Orthorhombic Sn2Si11C from first principles

The starting structure is that of Si (Fd-3m), with 1/14 of the Si replaced by C and 1/7 of the Si replaced by Sn in one ordered arrangement.

How was it computed?
We optimised the atoms and lattice with plane-wave r2SCAN in VASP, keeping the symmetry. We then ran the hybrid HSE06 (VASP) on the result. For comparison we relaxed it with PBEsol (VASP) and the machine-learned potential PET-OMat-S.

Computing times, on virtual CPUs of a shared Intel Xeon server
Method | k-points | One run
r2SCAN (VASP) | 8×8×8 | 5.6 min on 8 CPUs
PBEsol (VASP) | 8×8×8 | 3.7 min on 6 CPUs
v2-sregTM (VASP) | 8×8×8 | 4.8 min on 6 CPUs
HSE06 (VASP) | 8×8×8 | 2.5 h on 16 CPUs
PET-OMat-S | n/a | under 1 s on 1 CPU
One run is the wall time to compute the 14-atom cell from scratch, at fixed geometry with those k-points, plus any analysis of its bands, orbitals and charges, which differs between methods. HSE06 (VASP) takes its exact exchange from every second k-point along each axis.

The formation energy's elemental references include diamond-cubic C. HSE06 tends to make a metal's bands too wide and its moments too large, so a GGA is often nearer to measurement. The density of states is a broadened average over interpolated bands, and can be 20% or more from the value at the Fermi level itself.

What does the calculation predict?
Formation energy (eV/atom): r2SCAN gives 0.250, PBEsol gives 0.233, PET-OMat-S gives 0.231
Volume per atom (Å³): r2SCAN gives 20.25, PBEsol gives 20.09, PET-OMat-S gives 20.55
Bulk modulus (GPa): PET-OMat-S gives 81
Density of states within 0.4 eV of E_F (states/eV per atom): r2SCAN gives 0.11, HSE06 gives 0.06, PBEsol gives 0.16

It has no band gap in r2SCAN. It has none in HSE06 either.

What is known of its stability?
At 0 K, PET-OMat-S finds no imaginary vibration in a supercell of 56 atoms. In r2SCAN it is unstable against its elements.

Where are the atoms?
The crystal is orthorhombic, Imm2 (No. 44), with a = 3.810 Å, b = 3.857 Å, c = 38.582 Å. Its sites are C 2a (0, 0, 0.6363); Si 2b (0, 1/2, 0.4013), 2a (0, 0, 0.9363), 2b (1/2, 0, 0.3159), 2b (0, 1/2, 0.2461), 2a (0, 0, 0.7814), 2b (1/2, 0, 0.1602), 2b (0, 1/2, 0.1117), 2b (1/2, 0, 0.0421), 2a (0, 0, 0.0773), 2b (1/2, 0, 0.4715), 2a (0, 0, 0.5070); Sn 2a (0, 0, 0.3590), 2a (0, 0, 0.2041).